Relaxed structures from a DFT study of As on O's site in HfO2 (P42/nmc)

They can include metastable forms and reference structures, such as a clean host or a free molecule. Learned potentials proposed many of the starting structures, and made any amorphous part.

A periodic cell (AsHf20O39, charge +2, net moment 1 μB), relaxed in HSE06:
60
Lattice="3.5764 7.1528 -5.2019 3.5764 7.1528 5.2019 7.1528 -3.5764 -5.2019" pbc="T T T"
O 9.525 2.537 -7.858
O 7.955 4.473 -7.709
Hf 6.257 4.435 -6.516
Hf 9.71 4.417 -6.519
Hf 9.945 7.955 -6.322
O 5.979 2.616 -5.686
O 6.748 6.215 -5.742
O 10.018 2.696 -5.354
O 9.885 6.152 -5.362
O 13.392 9.889 -5.287
O 8.059 4.324 -5.074
O 4.51 4.561 -5.066
O 8.213 8.105 -5.068
O 8.095 1.166 -4.937
O 11.624 8.034 -4.887
As 4.886 8.089 -4.729
Hf 4.501 2.622 -4.067
Hf 7.934 6.21 -3.991
Hf 11.517 9.96 -4.046
Hf 7.873 9.797 -3.885
Hf 7.871 -0.404 -3.789
Hf 11.61 6.316 -3.841
Hf 8.215 2.839 -3.74
Hf 4.16 5.939 -3.609
O 6.281 2.97 -3.136
O 6.14 5.901 -3.085
O 2.693 2.358 -2.979
O 9.782 9.614 -3.018
O 9.793 6.123 -2.816
O 6.116 9.919 -2.829
O 6.288 -0.962 -2.69
O 10.029 2.884 -2.719
O 4.827 0.98 -2.553
O 7.836 7.915 -2.501
O 8.098 11.618 -2.471
O 4.242 4.294 -2.373
O 8.039 4.499 -2.406
O 8.081 1.109 -2.297
O 4.389 7.684 -2.218
O 11.569 7.711 -2.208
Hf 3.09 0.904 -1.507
Hf 6.142 4.422 -1.494
Hf 9.661 8.015 -1.479
Hf 9.675 4.567 -1.263
Hf 6.393 11.722 -1.279
Hf 2.531 4.495 -1.177
Hf 6.137 8.082 -1.194
O 6.518 2.707 -0.45
O 6.128 6.187 -0.408
O 2.752 2.659 -0.271
O 6.32 9.935 -0.306
O 9.895 6.402 -0.123
O 7.908 7.963 0.112
O 4.541 4.331 0.176
O 8.107 4.597 0.162
O 4.646 8.069 0.455
Hf 4.573 6.136 1.141
Hf 8.115 6.296 1.287
O 6.296 6.518 2.213
O 4.579 8.098 3.849

A periodic cell (AsHf20O39, charge +1), relaxed in HSE06:
60
Lattice="3.5764 7.1528 -5.2019 3.5764 7.1528 5.2019 7.1528 -3.5764 -5.2019" pbc="T T T"
O 9.506 2.555 -7.897
O 7.938 4.467 -7.699
Hf 6.262 4.423 -6.508
Hf 9.699 4.408 -6.531
Hf 9.924 7.922 -6.314
O 6.774 6.198 -5.761
O 6.003 2.604 -5.672
O 10.047 2.693 -5.388
O 9.867 6.109 -5.359
O 13.292 9.791 -5.344
O 8.058 4.298 -5.057
O 4.495 4.536 -5.081
O 8.227 8.075 -5.035
O 8.139 1.137 -4.905
O 11.531 7.995 -4.842
As 4.869 8.044 -4.726
Hf 11.482 9.941 -4.064
Hf 4.484 2.624 -4.049
Hf 7.907 6.197 -3.982
Hf 7.882 9.813 -3.939
Hf 7.857 -0.448 -3.791
Hf 11.569 6.294 -3.811
Hf 8.191 2.821 -3.718
Hf 4.105 5.933 -3.682
O 6.265 2.979 -3.135
O 6.113 5.889 -3.108
O 2.68 2.383 -2.994
O 9.763 9.613 -3.013
O 6.15 10.011 -2.865
O 9.761 6.121 -2.799
O 6.261 -0.954 -2.682
O 10.024 2.867 -2.741
O 4.802 0.995 -2.532
O 7.807 7.919 -2.497
O 8.123 11.642 -2.465
O 4.241 4.321 -2.367
O 8.041 4.478 -2.37
O 8.051 1.089 -2.283
O 4.391 7.727 -2.227
O 11.537 7.724 -2.193
Hf 6.124 4.438 -1.494
Hf 9.621 8.011 -1.48
Hf 3.057 0.944 -1.448
Hf 6.395 11.678 -1.342
Hf 2.513 4.515 -1.214
Hf 9.696 4.534 -1.21
Hf 6.125 8.083 -1.202
O 6.505 2.695 -0.473
O 2.958 2.769 -0.386
O 6.186 6.22 -0.415
O 6.299 9.931 -0.323
O 9.88 6.423 -0.122
O 7.911 7.988 0.12
O 4.69 4.38 0.222
O 8.119 4.593 0.2
O 4.652 8.07 0.457
Hf 4.582 6.154 1.16
Hf 8.088 6.312 1.293
O 6.291 6.545 2.214
O 4.572 8.143 3.79

A periodic cell (AsHf20O39, net moment 1 μB), relaxed in HSE06:
60
Lattice="3.5764 7.1528 -5.2019 3.5764 7.1528 5.2019 7.1528 -3.5764 -5.2019" pbc="T T T"
O 9.51 2.537 -7.908
O 7.928 4.433 -7.685
Hf 6.267 4.405 -6.482
Hf 9.666 4.405 -6.516
Hf 9.868 7.892 -6.281
O 6.783 6.21 -5.816
O 6.116 2.591 -5.601
O 10.027 2.714 -5.38
O 9.86 6.077 -5.322
O 13.318 9.783 -5.348
O 8.041 4.32 -5.011
O 4.528 4.532 -5.035
O 8.224 8.049 -4.991
O 8.204 1.074 -4.858
O 11.529 7.951 -4.808
As 4.949 8.053 -4.713
Hf 4.5 2.618 -4.057
Hf 7.886 6.236 -4.007
Hf 7.911 9.828 -3.978
Hf 11.48 9.888 -4.049
Hf 7.827 -0.491 -3.755
Hf 8.122 2.788 -3.724
Hf 4.129 5.965 -3.674
Hf 11.495 6.209 -3.706
O 2.721 2.541 -3.051
O 6.238 2.99 -3.07
O 6.148 5.926 -3.062
O 9.763 9.626 -2.968
O 6.162 10.119 -2.957
O 9.948 2.742 -2.752
O 9.63 6.228 -2.777
O 6.208 -0.97 -2.659
O 4.754 1 -2.51
O 7.776 8.011 -2.5
O 8.146 11.681 -2.406
O 4.291 4.434 -2.3
O 8.078 4.405 -2.318
O 7.984 1.055 -2.243
O 4.36 7.726 -2.156
O 11.517 7.716 -2.14
Hf 2.915 0.959 -1.557
Hf 9.583 8.011 -1.473
Hf 6.161 4.444 -1.434
Hf 6.379 11.657 -1.356
Hf 2.525 4.517 -1.215
Hf 9.775 4.498 -1.228
Hf 6.129 8.042 -1.213
O 3.1 2.765 -0.492
O 6.429 2.672 -0.407
O 6.295 6.223 -0.388
O 6.427 9.891 -0.422
O 9.89 6.376 -0.125
O 7.982 7.983 0.121
O 8.129 4.534 0.215
O 4.712 4.459 0.287
O 4.703 8.085 0.42
Hf 4.527 6.216 1.233
Hf 8.07 6.27 1.256
O 6.305 6.53 2.173
O 4.46 8.234 3.094

A periodic cell (AsHf20O39, charge -1), relaxed in HSE06:
60
Lattice="3.5764 7.1528 -5.2019 3.5764 7.1528 5.2019 7.1528 -3.5764 -5.2019" pbc="T T T"
O 9.552 2.516 -7.912
O 7.965 4.425 -7.648
Hf 6.307 4.399 -6.452
Hf 9.695 4.431 -6.497
Hf 9.832 7.968 -6.301
O 6.821 6.23 -5.835
O 6.305 2.594 -5.48
O 9.991 2.719 -5.396
O 9.892 6.127 -5.364
O 13.298 9.784 -5.349
O 8.091 4.372 -4.951
O 4.569 4.517 -4.988
O 8.301 8.054 -4.894
O 8.305 0.971 -4.789
O 11.451 8.024 -4.758
Hf 7.914 6.267 -3.99
Hf 7.976 9.861 -3.989
Hf 11.509 9.929 -4.008
Hf 4.492 2.68 -3.943
Hf 8.063 2.758 -3.756
Hf 11.497 6.242 -3.786
Hf 7.887 -0.586 -3.694
Hf 4.193 6.015 -3.648
O 6.191 5.889 -3.057
O 2.685 2.58 -3.003
O 6.238 2.895 -2.945
O 9.791 9.693 -2.87
O 6.221 10.048 -2.879
O 9.887 2.618 -2.791
O 9.659 6.244 -2.782
O 6.191 -0.95 -2.692
O 4.676 0.994 -2.467
O 7.827 8.018 -2.452
O 8.111 4.339 -2.288
O 4.342 4.427 -2.28
O 8.17 11.702 -2.341
O 7.996 0.994 -2.189
O 11.536 7.696 -2.103
O 4.37 7.753 -2.134
Hf 2.78 0.927 -1.633
Hf 6.229 4.492 -1.384
Hf 9.616 8.037 -1.445
Hf 6.383 11.693 -1.346
Hf 2.568 4.482 -1.2
Hf 9.856 4.547 -1.21
Hf 6.149 8.141 -1.229
O 3.192 2.725 -0.491
O 6.435 6.299 -0.448
O 6.36 2.724 -0.312
O 6.31 9.959 -0.321
O 9.828 6.41 -0.14
O 8.121 4.55 0.233
O 7.998 8.118 0.154
O 4.708 4.546 0.322
O 4.677 8.091 0.334
As 1.313 0.889 0.376
Hf 8.062 6.335 1.214
Hf 4.445 6.306 1.285
O 6.294 6.498 2.129
O 4.382 8.085 2.792

A periodic cell (AsHf20O39, charge +7), relaxed in DD-RSH-CAM:
60
Lattice="3.5764 7.1528 -5.2019 3.5764 7.1528 5.2019 7.1528 -3.5764 -5.2019" pbc="T T T"
O 9.841 2.672 -7.803
O 9.902 6.184 -7.778
O 8.038 4.506 -7.57
Hf 6.19 4.411 -6.517
Hf 9.628 4.597 -6.291
O 5.723 6.691 -5.491
O 6.27 2.621 -5.31
O 9.79 2.775 -5.289
O 13.52 9.914 -5.275
O 9.759 6.41 -5.191
O 8.154 0.971 -5.077
O 11.697 8.139 -5.056
O 4.541 4.392 -5.047
O 7.932 4.615 -4.981
O 7.698 8.062 -4.768
As 6.007 8.034 -4.304
Hf 11.705 6.297 -4.018
Hf 7.865 -0.638 -3.881
Hf 4.614 2.618 -3.888
Hf 8.049 2.742 -3.915
O 4.294 8.029 -3.874
Hf 4.298 5.965 -3.831
Hf 11.679 9.838 -3.812
Hf 8.274 6.286 -3.673
Hf 8.228 9.893 -3.715
O 6.196 9.356 -3.072
O 6.199 6.742 -3.049
O 2.752 2.687 -2.887
O 6.355 2.656 -2.67
O 9.727 2.784 -2.678
O 9.966 6.207 -2.634
O 9.933 9.918 -2.644
O 11.661 8.034 -2.477
O 4.609 0.843 -2.386
O 8.144 0.827 -2.448
O 4.544 4.474 -2.408
O 7.956 11.523 -2.416
O 7.914 4.69 -2.345
O 8.221 8.045 -2.278
Hf 2.661 0.853 -1.87
Hf 9.69 4.486 -1.358
Hf 6.406 0.898 -1.319
Hf 2.677 4.569 -1.307
Hf 9.997 8.013 -1.282
Hf 6.279 11.78 -1.205
Hf 6.191 4.294 -1.134
Hf 6.434 8.028 -1.116
O 2.072 2.163 -0.315
O 6.02 6.159 -0.32
O 6.253 9.891 -0.324
O 9.851 6.264 -0.05
O 4.445 8.132 -0.139
O 6.15 2.563 -0.017
O 4.225 4.3 0.183
O 8.014 4.415 0.192
O 7.874 7.956 0.332
Hf 4.397 6.309 1.144
Hf 8.141 6.133 1.398
O 6.238 6.172 2.308
O 4.436 8 2.458

A periodic cell (AsHf20O39, charge +6, net moment 1 μB), relaxed in DD-RSH-CAM:
60
Lattice="3.5764 7.1528 -5.2019 3.5764 7.1528 5.2019 7.1528 -3.5764 -5.2019" pbc="T T T"
O 9.89 2.84 -7.82
O 9.935 6.092 -7.82
O 7.949 4.566 -7.498
Hf 6.152 4.435 -6.429
Hf 9.615 4.53 -6.308
O 5.796 6.297 -5.605
O 6.224 2.685 -5.292
O 9.775 2.711 -5.292
O 13.47 9.898 -5.287
O 9.779 6.362 -5.232
O 8.037 1.04 -5.028
O 4.323 4.289 -4.971
O 11.665 8.144 -5
O 7.998 4.573 -4.914
O 7.872 8.053 -4.769
As 6.069 8.046 -4.384
O 4.295 8.041 -4.26
Hf 11.704 6.283 -4.029
Hf 7.87 -0.628 -3.932
Hf 8.056 2.752 -3.867
Hf 4.288 5.958 -3.874
Hf 4.645 2.586 -3.815
Hf 11.707 9.854 -3.782
Hf 8.301 6.273 -3.687
Hf 8.265 9.892 -3.715
O 6.176 9.333 -3.158
O 6.163 6.77 -3.123
O 2.749 2.525 -3.037
O 9.737 2.744 -2.687
O 9.989 6.284 -2.665
O 9.956 9.848 -2.651
O 6.363 2.677 -2.636
O 8.104 0.81 -2.434
O 4.504 4.464 -2.374
O 11.757 8.07 -2.433
O 7.964 11.476 -2.357
O 4.629 0.812 -2.346
O 7.956 4.708 -2.299
O 8.19 8.046 -2.257
Hf 2.658 0.846 -1.778
Hf 6.398 0.881 -1.261
Hf 9.747 4.511 -1.301
Hf 10.015 8.066 -1.31
Hf 2.696 4.507 -1.2
Hf 6.245 11.757 -1.212
Hf 6.21 4.319 -1.121
Hf 6.444 8.019 -1.129
O 2.228 2.575 -0.457
O 6.019 9.856 -0.501
O 6.019 6.183 -0.408
O 9.834 6.299 -0.087
O 6.176 2.591 -0.025
O 4.398 8.066 0.02
O 4.323 4.361 0.263
O 8.006 4.442 0.258
O 7.877 7.992 0.328
Hf 4.386 6.326 1.202
Hf 8.137 6.168 1.414
O 6.224 6.296 2.182
O 4.369 7.987 2.7

A periodic cell (AsHf20O39, charge +5), relaxed in DD-RSH-CAM:
60
Lattice="3.5764 7.1528 -5.2019 3.5764 7.1528 5.2019 7.1528 -3.5764 -5.2019" pbc="T T T"
O 9.674 2.582 -7.833
O 8.047 4.574 -7.564
Hf 6.246 4.504 -6.459
Hf 9.822 4.544 -6.442
O 6.03 6.486 -5.735
O 6.238 2.682 -5.37
O 9.806 2.751 -5.336
O 9.775 6.421 -5.309
O 13.637 10.064 -5.243
O 7.946 4.575 -4.979
O 11.782 8.169 -4.987
O 8.053 0.975 -4.945
O 4.506 4.49 -4.933
O 7.65 8.088 -4.85
As 5.966 7.948 -4.414
Hf 4.561 2.6 -4.018
Hf 8.029 2.797 -3.935
Hf 11.612 6.363 -3.94
Hf 7.947 -0.72 -3.849
Hf 8.238 6.252 -3.799
Hf 11.591 9.864 -3.803
Hf 8.214 9.886 -3.711
Hf 4.231 6.072 -3.642
O 6.262 6.617 -3.167
O 2.717 2.625 -3.081
O 6.247 9.382 -3.143
O 6.266 -0.866 -2.726
O 6.354 2.668 -2.726
O 9.696 2.711 -2.699
O 9.901 6.2 -2.726
O 9.923 9.905 -2.659
O 4.613 0.929 -2.474
O 7.91 4.659 -2.385
O 4.335 7.932 -2.362
O 11.584 7.947 -2.368
O 8.175 8.034 -2.352
O 8.017 11.584 -2.374
O 8.195 0.693 -2.349
O 4.451 4.481 -2.339
Hf 2.701 0.904 -1.902
Hf 6.403 0.894 -1.409
Hf 9.719 4.473 -1.425
Hf 6.234 8.035 -1.287
Hf 6.172 4.293 -1.169
Hf 2.603 4.461 -1.209
Hf 9.863 7.994 -1.234
Hf 6.358 11.812 -1.141
O 2.214 2.464 -0.52
O 5.953 6.177 -0.474
O 6.396 9.877 -0.456
O 6.122 2.522 -0.061
O 9.963 6.107 -0.1
O 7.913 4.41 0.194
O 8.029 7.917 0.181
O 4.46 8.158 0.186
O 4.258 4.33 0.257
Hf 4.379 6.299 1.19
Hf 8.142 6.163 1.308
O 6.259 6.326 2.09
O 4.36 7.953 2.719

A periodic cell (AsHf20O39, charge +4, net moment 1 μB), relaxed in DD-RSH-CAM:
60
Lattice="3.5764 7.1528 -5.2019 3.5764 7.1528 5.2019 7.1528 -3.5764 -5.2019" pbc="T T T"
O 9.658 2.597 -7.861
O 8.028 4.536 -7.596
Hf 6.234 4.494 -6.519
Hf 9.82 4.507 -6.458
O 6.031 6.306 -5.694
O 6.207 2.729 -5.401
O 9.878 6.327 -5.372
O 9.81 2.743 -5.314
O 13.588 10.046 -5.26
O 7.986 1.07 -4.956
O 7.995 4.574 -5.012
O 8.014 8.075 -4.983
O 11.738 8.17 -4.968
O 4.349 4.417 -4.899
As 5.839 7.934 -4.382
Hf 4.578 2.579 -3.967
Hf 11.683 6.343 -3.954
Hf 7.922 -0.607 -3.901
Hf 8.017 2.854 -3.921
Hf 8.263 6.289 -3.894
Hf 11.593 9.903 -3.853
Hf 8.207 9.839 -3.809
Hf 4.204 6.038 -3.677
O 6.264 6.632 -3.22
O 6.2 9.324 -3.208
O 2.751 2.561 -3.04
O 6.267 -0.924 -2.776
O 6.308 2.671 -2.752
O 9.904 6.188 -2.793
O 9.703 2.734 -2.707
O 9.9 9.847 -2.734
O 4.599 0.864 -2.467
O 7.904 4.651 -2.424
O 11.605 7.929 -2.362
O 8.136 8.03 -2.359
O 7.964 11.518 -2.354
O 8.137 0.739 -2.348
O 4.463 4.521 -2.305
O 4.374 7.806 -2.242
Hf 2.729 0.908 -1.701
Hf 9.709 4.517 -1.409
Hf 6.319 0.884 -1.329
Hf 6.232 8.02 -1.275
Hf 9.864 8.047 -1.285
Hf 6.205 4.353 -1.192
Hf 2.609 4.518 -1.195
Hf 6.302 11.797 -1.142
O 2.238 2.655 -0.482
O 6.186 9.861 -0.469
O 6.115 6.193 -0.415
O 9.967 6.185 -0.155
O 6.221 2.628 -0.111
O 7.991 4.455 0.168
O 8.036 7.97 0.184
O 4.322 4.378 0.279
O 4.477 8.08 0.307
Hf 8.09 6.205 1.301
Hf 4.371 6.297 1.289
O 6.246 6.297 2.173
O 4.399 7.937 2.906

A periodic cell (AsHf20O39, charge +3), relaxed in DD-RSH-CAM:
60
Lattice="3.5764 7.1528 -5.2019 3.5764 7.1528 5.2019 7.1528 -3.5764 -5.2019" pbc="T T T"
O 9.452 2.606 -7.819
O 7.976 4.592 -7.623
Hf 6.25 4.439 -6.488
Hf 9.789 4.45 -6.472
O 6.434 6.468 -5.665
O 6.108 2.639 -5.582
O 9.827 6.214 -5.357
O 6.472 -0.98 -5.308
O 9.88 2.73 -5.323
O 13.403 9.936 -5.285
O 8.282 8.127 -5.06
O 4.45 4.481 -4.998
O 7.983 4.474 -5.042
O 8.025 1.055 -4.903
O 11.615 8.073 -4.902
As 5.73 7.495 -4.261
Hf 4.548 2.578 -4.079
Hf 8.154 6.284 -3.975
Hf 11.463 9.973 -4.027
Hf 7.953 9.735 -3.871
Hf 8.051 -0.591 -3.811
Hf 8.097 2.819 -3.822
Hf 11.615 6.296 -3.822
Hf 3.972 5.885 -3.639
O 6.098 6.042 -3.217
O 2.765 2.597 -2.996
O 6.248 2.933 -3
O 9.781 9.785 -2.893
O 9.788 6.229 -2.792
O 6.239 9.996 -2.768
O 6.363 -0.938 -2.706
O 9.842 2.772 -2.739
O 4.719 0.959 -2.535
O 8.049 0.995 -2.361
O 8.021 4.568 -2.426
O 7.952 7.941 -2.403
O 4.422 7.815 -2.332
O 8.113 11.798 -2.345
O 4.288 4.448 -2.246
O 11.582 7.755 -2.22
Hf 2.849 1.015 -1.731
Hf 6.199 4.438 -1.412
Hf 9.75 4.492 -1.36
Hf 9.767 7.958 -1.351
Hf 6.339 11.674 -1.301
Hf 6.327 0.844 -1.198
Hf 6.173 8.072 -1.185
Hf 2.547 4.484 -1.118
O 5.956 6.202 -0.46
O 6.392 2.737 -0.362
O 2.449 2.571 -0.26
O 6.314 9.872 -0.278
O 8.001 4.596 0.149
O 8.018 7.902 0.126
O 4.311 4.34 0.317
O 4.507 8.104 0.312
Hf 4.482 6.207 1.223
Hf 8.204 6.239 1.359
O 6.323 6.525 2.126
O 4.462 8.141 3.029

A periodic cell (AsHf20O39, charge +2, net moment 1 μB), relaxed in DD-RSH-CAM:
60
Lattice="3.5764 7.1528 -5.2019 3.5764 7.1528 5.2019 7.1528 -3.5764 -5.2019" pbc="T T T"
O 9.535 2.54 -7.87
O 7.958 4.467 -7.701
Hf 6.26 4.434 -6.516
Hf 9.717 4.419 -6.518
Hf 9.938 7.961 -6.324
O 5.98 2.614 -5.682
O 6.753 6.213 -5.743
O 10.014 2.697 -5.359
O 9.883 6.157 -5.369
O 13.386 9.884 -5.293
O 8.065 4.331 -5.067
O 4.5 4.548 -5.057
O 8.207 8.104 -5.068
O 8.104 1.162 -4.934
O 11.614 8.038 -4.889
As 4.888 8.094 -4.755
Hf 4.498 2.619 -4.064
Hf 7.942 6.211 -3.996
Hf 11.518 9.955 -4.04
Hf 7.88 9.798 -3.89
Hf 7.875 -0.407 -3.783
Hf 11.608 6.319 -3.849
Hf 8.211 2.839 -3.743
Hf 4.174 5.941 -3.61
O 6.278 2.965 -3.129
O 6.151 5.899 -3.081
O 2.689 2.36 -2.976
O 9.781 9.619 -3.018
O 9.796 6.119 -2.813
O 6.124 9.925 -2.837
O 6.288 -0.957 -2.697
O 10.025 2.884 -2.721
O 4.819 0.979 -2.548
O 7.839 7.915 -2.498
O 8.099 11.626 -2.461
O 4.25 4.306 -2.371
O 8.035 4.494 -2.404
O 8.079 1.102 -2.295
O 4.393 7.689 -2.208
O 11.569 7.718 -2.213
Hf 3.091 0.899 -1.51
Hf 6.145 4.424 -1.491
Hf 9.665 8.016 -1.478
Hf 9.666 4.563 -1.259
Hf 6.391 11.717 -1.279
Hf 2.537 4.5 -1.184
Hf 6.141 8.076 -1.193
O 6.516 2.71 -0.447
O 6.124 6.185 -0.406
O 2.756 2.66 -0.282
O 6.315 9.93 -0.307
O 9.884 6.401 -0.127
O 7.907 7.966 0.118
O 4.534 4.335 0.183
O 8.108 4.594 0.168
O 4.638 8.07 0.456
Hf 4.568 6.14 1.14
Hf 8.114 6.296 1.293
O 6.291 6.515 2.212
O 4.574 8.091 3.844

A periodic cell (AsHf20O39, charge +1), relaxed in DD-RSH-CAM:
60
Lattice="3.5764 7.1528 -5.2019 3.5764 7.1528 5.2019 7.1528 -3.5764 -5.2019" pbc="T T T"
O 9.517 2.555 -7.908
O 7.942 4.459 -7.69
Hf 6.265 4.421 -6.506
Hf 9.705 4.41 -6.527
Hf 9.915 7.928 -6.315
O 6.774 6.198 -5.759
O 6.006 2.601 -5.667
O 10.044 2.693 -5.393
O 9.865 6.115 -5.365
O 13.288 9.789 -5.351
O 4.486 4.524 -5.072
O 8.062 4.306 -5.049
O 8.222 8.071 -5.034
O 8.151 1.131 -4.898
O 11.519 7.999 -4.844
As 4.853 8.047 -4.748
Hf 11.484 9.935 -4.057
Hf 4.482 2.619 -4.045
Hf 7.914 6.199 -3.989
Hf 7.89 9.816 -3.948
Hf 7.86 -0.453 -3.784
Hf 11.566 6.295 -3.818
Hf 8.186 2.821 -3.723
Hf 4.121 5.934 -3.68
O 6.262 2.975 -3.128
O 6.124 5.89 -3.101
O 2.675 2.384 -2.997
O 9.762 9.617 -3.014
O 6.158 10.022 -2.879
O 9.762 6.119 -2.798
O 6.257 -0.949 -2.686
O 10.02 2.867 -2.744
O 4.796 0.996 -2.527
O 7.809 7.92 -2.494
O 8.128 11.652 -2.455
O 4.249 4.333 -2.366
O 8.035 4.472 -2.369
O 8.049 1.082 -2.279
O 4.394 7.739 -2.216
O 11.538 7.727 -2.195
Hf 3.058 0.94 -1.456
Hf 6.127 4.438 -1.488
Hf 9.624 8.011 -1.479
Hf 6.397 11.675 -1.346
Hf 2.519 4.515 -1.217
Hf 9.685 4.53 -1.211
Hf 6.131 8.076 -1.2
O 6.5 2.698 -0.465
O 2.977 2.765 -0.404
O 6.184 6.218 -0.414
O 6.298 9.928 -0.332
O 9.868 6.419 -0.123
O 7.913 7.989 0.126
O 4.686 4.387 0.226
O 8.119 4.588 0.204
O 4.644 8.072 0.456
Hf 4.579 6.16 1.16
Hf 8.086 6.312 1.297
O 6.288 6.542 2.211
O 4.565 8.139 3.787

A periodic cell (AsHf20O39, net moment 1 μB), relaxed in DD-RSH-CAM:
60
Lattice="3.5764 7.1528 -5.2019 3.5764 7.1528 5.2019 7.1528 -3.5764 -5.2019" pbc="T T T"
O 9.518 2.536 -7.915
O 7.933 4.427 -7.676
Hf 6.27 4.409 -6.483
Hf 9.674 4.408 -6.514
Hf 9.865 7.901 -6.286
O 6.782 6.213 -5.813
O 6.109 2.592 -5.604
O 10.024 2.714 -5.385
O 13.318 9.782 -5.35
O 9.858 6.085 -5.332
O 8.043 4.328 -5.005
O 4.521 4.518 -5.027
O 8.226 8.05 -4.99
O 8.204 1.083 -4.861
O 11.52 7.951 -4.809
As 4.954 8.055 -4.714
Hf 4.496 2.612 -4.054
Hf 7.892 6.24 -4.01
Hf 7.914 9.828 -3.982
Hf 11.482 9.881 -4.044
Hf 7.826 -0.474 -3.752
Hf 8.118 2.793 -3.724
Hf 4.136 5.947 -3.668
Hf 11.498 6.209 -3.712
O 2.716 2.536 -3.056
O 6.236 2.985 -3.07
O 6.155 5.922 -3.058
O 9.761 9.626 -2.969
O 6.166 10.134 -2.966
O 9.944 2.741 -2.757
O 9.634 6.231 -2.782
O 6.211 -0.967 -2.666
O 4.746 0.998 -2.503
O 7.778 8.013 -2.493
O 8.146 11.687 -2.395
O 4.296 4.435 -2.293
O 8.073 4.401 -2.315
O 7.984 1.053 -2.241
O 4.365 7.728 -2.149
O 11.519 7.718 -2.144
Hf 2.914 0.959 -1.57
Hf 9.587 8.008 -1.471
Hf 6.162 4.439 -1.432
Hf 6.376 11.657 -1.357
Hf 2.531 4.518 -1.218
Hf 9.765 4.496 -1.235
Hf 6.134 8.035 -1.204
O 3.103 2.765 -0.499
O 6.43 2.674 -0.403
O 6.298 6.216 -0.388
O 6.426 9.889 -0.431
O 9.882 6.372 -0.127
O 7.984 7.982 0.126
O 8.134 4.53 0.224
O 4.706 4.46 0.294
O 4.696 8.082 0.42
Hf 4.524 6.218 1.235
Hf 8.067 6.27 1.261
O 6.301 6.525 2.171
O 4.452 8.233 3.088

A periodic cell (AsHf20O39, charge -1), relaxed in DD-RSH-CAM:
60
Lattice="3.5764 7.1528 -5.2019 3.5764 7.1528 5.2019 7.1528 -3.5764 -5.2019" pbc="T T T"
O 9.559 2.512 -7.919
O 7.967 4.416 -7.639
Hf 6.306 4.402 -6.454
Hf 9.701 4.431 -6.497
Hf 9.833 7.971 -6.303
O 6.823 6.232 -5.83
O 6.293 2.595 -5.487
O 9.99 2.721 -5.395
O 9.892 6.13 -5.37
O 13.295 9.783 -5.355
O 4.561 4.51 -4.981
O 8.091 4.378 -4.948
O 8.307 8.057 -4.894
O 8.3 0.983 -4.796
O 11.446 8.021 -4.759
Hf 7.918 6.272 -3.993
Hf 7.977 9.862 -3.989
Hf 11.511 9.921 -4.002
Hf 4.492 2.675 -3.945
Hf 8.066 2.763 -3.756
Hf 11.497 6.24 -3.788
Hf 7.89 -0.574 -3.695
Hf 4.203 6.005 -3.646
O 2.682 2.571 -3.008
O 6.2 5.881 -3.049
O 6.239 2.894 -2.947
O 9.788 9.692 -2.876
O 6.224 10.064 -2.886
O 9.886 2.619 -2.792
O 9.66 6.245 -2.788
O 6.194 -0.948 -2.698
O 4.671 0.994 -2.459
O 7.826 8.022 -2.448
O 8.107 4.333 -2.283
O 4.346 4.432 -2.279
O 8.169 11.709 -2.331
O 7.994 0.992 -2.19
O 4.373 7.749 -2.127
O 11.539 7.698 -2.106
Hf 2.778 0.93 -1.633
Hf 6.23 4.488 -1.383
Hf 9.619 8.035 -1.444
Hf 6.38 11.69 -1.347
Hf 2.574 4.487 -1.201
Hf 9.846 4.543 -1.215
Hf 6.152 8.133 -1.226
O 3.196 2.732 -0.493
O 6.434 6.293 -0.445
O 6.362 2.724 -0.313
O 6.312 9.954 -0.332
O 9.818 6.405 -0.146
O 8.121 4.545 0.243
O 7.998 8.112 0.161
O 4.705 4.546 0.327
O 4.675 8.092 0.335
As 1.306 0.897 0.374
Hf 8.063 6.331 1.218
Hf 4.446 6.308 1.286
O 6.292 6.503 2.132
O 4.377 8.09 2.793
